Relaxed structures: B7Bi3As2Sb2

In B7Bi3As2Sb2, every B atom was replaced by Al, Ga or In. Each began in the structure of B7Bi3As2Sb2, and the atoms and the lattice relaxed within its symmetry.

Al7Bi3As2Sb2 (R3m), relaxed in PBEsol (VASP):
{"group": "R3m", "cell": {"a": 4.315, "c": 74.164}, "sites": [["Al", "3a", 0, 0, 0.0004], ["Al", "3a", 0, 0, 0.1418], ["Al", "3a", 0, 0, 0.2831], ["Al", "3a", 0, 0, 0.4268], ["Al", "3a", 0, 0, 0.5739], ["Al", "3a", 0, 0, 0.7176], ["Al", "3a", 0, 0, 0.8568], ["As", "3a", 0, 0, 0.6073], ["As", "3a", 0, 0, 0.7509], ["Bi", "3a", 0, 0, 0.0372], ["Bi", "3a", 0, 0, 0.3201], ["Bi", "3a", 0, 0, 0.8936], ["Sb", "3a", 0, 0, 0.1778], ["Sb", "3a", 0, 0, 0.4628]]}

Ga7Bi3As2Sb2 (R3m), relaxed in PBEsol (VASP):
{"group": "R3m", "cell": {"a": 4.298, "c": 73.956}, "sites": [["As", "3a", 0, 0, 0.6069], ["As", "3a", 0, 0, 0.751], ["Bi", "3a", 0, 0, 0.0373], ["Bi", "3a", 0, 0, 0.3202], ["Bi", "3a", 0, 0, 0.8933], ["Ga", "3a", 0, 0, 0.0006], ["Ga", "3a", 0, 0, 0.1419], ["Ga", "3a", 0, 0, 0.283], ["Ga", "3a", 0, 0, 0.4272], ["Ga", "3a", 0, 0, 0.5737], ["Ga", "3a", 0, 0, 0.7178], ["Ga", "3a", 0, 0, 0.8564], ["Sb", "3a", 0, 0, 0.1777], ["Sb", "3a", 0, 0, 0.4631]]}

In7Bi3As2Sb2 (R3m), relaxed in PBEsol (VASP):
{"group": "R3m", "cell": {"a": 4.585, "c": 78.664}, "sites": [["As", "3a", 0, 0, 0.6073], ["As", "3a", 0, 0, 0.7513], ["Bi", "3a", 0, 0, 0.0371], ["Bi", "3a", 0, 0, 0.32], ["Bi", "3a", 0, 0, 0.8933], ["In", "3a", 0, 0, 0.0004], ["In", "3a", 0, 0, 0.1418], ["In", "3a", 0, 0, 0.283], ["In", "3a", 0, 0, 0.427], ["In", "3a", 0, 0, 0.5737], ["In", "3a", 0, 0, 0.7177], ["In", "3a", 0, 0, 0.8565], ["Sb", "3a", 0, 0, 0.1777], ["Sb", "3a", 0, 0, 0.4631]]}
